Relaxed structures: Hf3ZrC4

A uniaxial stress strained Hf3ZrC4 along [0001]. Positive strain is tensile. Indices refer to the conventional cell of the ordered crystal (R-3m). On the cubic axes of the simpler crystal in which Zr and Hf aren't told apart, [0001] is of the type <111>. The atoms and the rest of the lattice relaxed, so that the only stress is the imposed one.

Hf3ZrC4 (R-3m), -0.75% uniaxial strain along [0001], relaxed in PBE (Quantum ESPRESSO):
{"group": "R-3m", "cell": {"a": 3.305, "c": 32.094}, "sites": [["C", "6c", 0, 0, 0.1252], ["C", "6c", 0, 0, 0.3758], ["Hf", "3b", 0, 0, 0.5], ["Hf", "6c", 0, 0, 0.2496], ["Zr", "3a", 0, 0, 0]]}

Hf3ZrC4 (R-3m), -1.5% uniaxial strain along [0001], relaxed in PBE (Quantum ESPRESSO):
{"group": "R-3m", "cell": {"a": 3.311, "c": 31.852}, "sites": [["C", "6c", 0, 0, 0.1252], ["C", "6c", 0, 0, 0.3758], ["Hf", "3b", 0, 0, 0.5], ["Hf", "6c", 0, 0, 0.2496], ["Zr", "3a", 0, 0, 0]]}

Hf3ZrC4 (R-3m), -2.25% uniaxial strain along [0001], relaxed in PBE (Quantum ESPRESSO):
{"group": "R-3m", "cell": {"a": 3.317, "c": 31.609}, "sites": [["C", "6c", 0, 0, 0.1252], ["C", "6c", 0, 0, 0.3758], ["Hf", "3b", 0, 0, 0.5], ["Hf", "6c", 0, 0, 0.2496], ["Zr", "3a", 0, 0, 0]]}

Hf3ZrC4 (R-3m), -2.25% uniaxial strain along [0001], other dimensions held, relaxed in PBE (Quantum ESPRESSO):
{"group": "R-3m", "cell": {"a": 3.3, "c": 31.609}, "sites": [["C", "6c", 0, 0, 0.1252], ["C", "6c", 0, 0, 0.3758], ["Hf", "3b", 0, 0, 0.5], ["Hf", "6c", 0, 0, 0.2496], ["Zr", "3a", 0, 0, 0]]}
